Tetragonal ZrRuCoP2 from first principles

ZrRuCoP2 was modelled from ScRuCoP2 (I-4m2) by replacing Sc by Zr.

Our DFT code relaxed the cell in r2SCAN, with our DFT code's soft PAW datasets, plane waves to 500 eV, Gaussian smearing of 0.1 eV. A copy was also relaxed with PBEsol (our DFT code).

Computing times, on virtual CPUs of a shared AMD EPYC server
Method | k-points | One run
r2SCAN (our DFT code) | 10×10×10 | 36 s on 1 CPU
PBEsol (our DFT code) | 10×10×10 | 27 s on 1 CPU
MS1 (VASP) | 10×10×10 | not given
r2SCAN+rVV10 (VASP) | 10×10×10 | not given
HSE06 (our DFT code) | 8×8×8 | 42 s on 4 CPUs
HISS+SOC (our DFT code) | 8×8×8 | 2.1 min on 12 CPUs
PBEsol+DMFT (w2dynamics) | 14×14×14 | not given
One run is the wall time to compute the 5-atom cell from scratch, at fixed geometry with those k-points, plus any analysis of its bands, orbitals and charges, which differs between methods. DMFT's k-points and times are for primitive cells, which can have fewer atoms, and one run covers its bands and all the iterations of its loop.

The properties listed below are for a state with no moment on Co. The formation energy's elemental references include orthorhombic P. The plasma energy is the unscreened one, from the bands' slopes on the Fermi surface, which was sampled on a fine grid of its own, and not on the k-mesh. It is not the plasmon's energy, which is shifted by transitions between bands. Among metals that have been measured, Drude fits to optical data mostly come within 10% of such values for simple and noble metals. They are up to about 40% lower for transition metals and their compounds, and lower still for strongly correlated ones. The mean over directions is a root mean square. The resistivity is only the part that phonons cause in a perfect, ordered crystal, by the Boltzmann equation with harmonic phonons and no thermal expansion. In tests, half of 74 compounds measured 1.1 to 2 times r2SCAN's value, or 1.2 to 2.1 times PBEsol's, in part from their defects. A quarter measured more, carbides often several times as much, and a few about a third less than was computed. The mean over directions is the inverse of the mean conductivity, and is near a polycrystal's value.

Formation energy (eV/atom): r2SCAN gives −0.885, PBEsol gives −0.963
Volume per atom (Å³): r2SCAN gives 13.59, PBEsol gives 13.39
Resistivity from phonons at 300 K (mean over directions), in μΩ cm: r2SCAN gives 31.4, PBEsol gives 26.2
Drude plasma energy (mean over directions), in eV: r2SCAN gives 4.63, PBEsol gives 4.66

It has no band gap in r2SCAN, and the states at the Fermi level are mainly Co d and Zr d. It has none in HSE06 or HISS+SOC either. Dynamical mean-field theory (PBEsol+DMFT in w2dynamics; U = 7.3 eV and J = 0.88 eV on Co d; U = 4.7 eV and J = 0.62 eV on Ru d; a static U of 2 eV on P p) describes the paramagnet at 600 K. Such results depend on U and J, and some true Mott insulators stay metals. The paramagnet is a Fermi liquid. It has a mass enhancement of 1.2 and no large unscreened d moment.

At 0 K, r2SCAN finds no imaginary vibration in a supercell of 320 atoms.

data_ZrRuCoP2
_symmetry_space_group_name_H-M 'I-4m2'
_symmetry_Int_Tables_number 119
_cell_length_a 3.764
_cell_length_b 3.764
_cell_length_c 9.592
_cell_angle_alpha 90
_cell_angle_beta 90
_cell_angle_gamma 90
loop_
_atom_site_label
_atom_site_fract_x
_atom_site_fract_y
_atom_site_fract_z
P1 0 0 0.383
Zr1 0 0 0
Co1 0 0.5 0.25
Ru1 0.5 0 0.25